Trigonal SnN3 from first principles

SnN3 was modelled from SnP3 (R-3m) by replacing P by N.

PBEsol: plane-wave DFT (our DFT code), gave the structure
PET-OMAD-S: machine-learned potential, relaxed for itself
r2SCAN: meta-GGA DFT (our DFT code), relaxed for itself
RPBE: plane-wave DFT (GPAW), relaxed for itself

Computing times, on virtual CPUs of a shared Intel Xeon (Granite Rapids) server
Method | k-points | One run
PBEsol (our DFT code) | 8×8×8 | 30 s on 1 CPU
RPBE (GPAW) | 8×8×8 | not given
r2SCAN (our DFT code) | 8×8×8 | 1.8 min on 1 CPU
PET-OMAD-S | n/a | under 1 s on 1 CPU
One run is the wall time to compute the 8-atom cell from scratch, at fixed geometry with those k-points, plus any analysis of its bands, orbitals and charges, which differs between methods.

The density of states is a broadened average over interpolated bands, and can be 20% or more from the value at the Fermi level itself. The orbitals' densities at the program's own Fermi level add up to more than the PBEsol density of states. Two such values in three are over 10% too low, and some by half.

Property | PBEsol | PET-OMAD-S | r2SCAN | RPBE
Formation energy (eV/atom) | 0.716 | 0.700 | 0.914 | 1.130
Volume per atom (Å³) | 10.93 | 10.73 | 10.90 | 11.82
Bulk modulus (GPa) | 106 | 99 | 113 | n/a
Density of states at E_F (states/eV per atom) | 0.10 | n/a | 0.04 | 0.15
Shear modulus (GPa) | 51 | 39 | 55 | n/a
Debye temperature from elasticity (K) | 432 | 380 | 450 | n/a
Highest phonon at Γ (cm⁻¹) | 996 | 979 | 1019 | n/a

It has no band gap in PBEsol.

At 0 K, PBEsol finds no imaginary vibration in a supercell of 216 atoms. In PBEsol it is unstable against its elements.

The crystal is trigonal (R-3m). Its primitive cell in POSCAR format:
SnN3
1.0
3.214 1.8556 2.4426
-3.214 1.8556 2.4426
0 -3.7112 2.4426
N Sn
6 2
Direct
0.1569 0.1569 0.7985
0.1569 0.7985 0.1569
0.8431 0.2015 0.8431
0.8431 0.8431 0.2015
0.2015 0.8431 0.8431
0.7985 0.1569 0.1569
0.6937 0.6937 0.6937
0.3063 0.3063 0.3063